Relaxed structures: Ti2GaSeS2

A uniaxial stress strained Ti2GaSeS2 along [010]. Positive strain is tensile. Indices refer to the conventional cell of the ordered crystal (C2). On the hexagonal axes of the simpler crystal in which Ti and Ga aren't told apart, [010] is of the type <11-20>. The atoms and the rest of the lattice relaxed, so that the only stress is the imposed one.

Ti2GaSeS2 (C2), -1.2% uniaxial strain along [010], relaxed in PBEsol (VASP):
{"group": "C2", "cell": {"a": 7.509, "b": 5.861, "c": 4.658, "beta": 109.05}, "sites": [["Ga", "2b", 0, 0.6338, 0.5], ["S", "4c", 0.1682, 0.3314, 0.3242], ["Se", "2a", 0, 0.8457, 0], ["Ti", "4c", 0.1586, 0.1789, 0.8291]]}

Ti2GaSeS2 (C2), +1.2% uniaxial strain along [010], relaxed in PBEsol (VASP):
{"group": "C2", "cell": {"a": 7.465, "b": 6.003, "c": 4.63, "beta": 109.31}, "sites": [["Ga", "2b", 0, 0.627, 0.5], ["S", "4c", 0.169, 0.3317, 0.3256], ["Se", "2a", 0, 0.8503, 0], ["Ti", "4c", 0.1584, 0.1797, 0.8299]]}

Ti2GaSeS2 (C2), +2.4% uniaxial strain along [010], relaxed in PBEsol (VASP):
{"group": "C2", "cell": {"a": 7.444, "b": 6.074, "c": 4.618, "beta": 109.4}, "sites": [["Ga", "2b", 0, 0.6245, 0.5], ["S", "4c", 0.169, 0.3317, 0.3264], ["Se", "2a", 0, 0.8523, 0], ["Ti", "4c", 0.1584, 0.1799, 0.8305]]}

Ti2GaSeS2 (C2), +2.4% uniaxial strain along [010], other dimensions held, relaxed in PBEsol (VASP):
{"group": "C2", "cell": {"a": 7.487, "b": 6.074, "c": 4.643, "beta": 109.2}, "sites": [["Ga", "2b", 0, 0.6257, 0.5], ["S", "4c", 0.1683, 0.3312, 0.3258], ["Se", "2a", 0, 0.8517, 0], ["Ti", "4c", 0.1581, 0.1801, 0.8306]]}
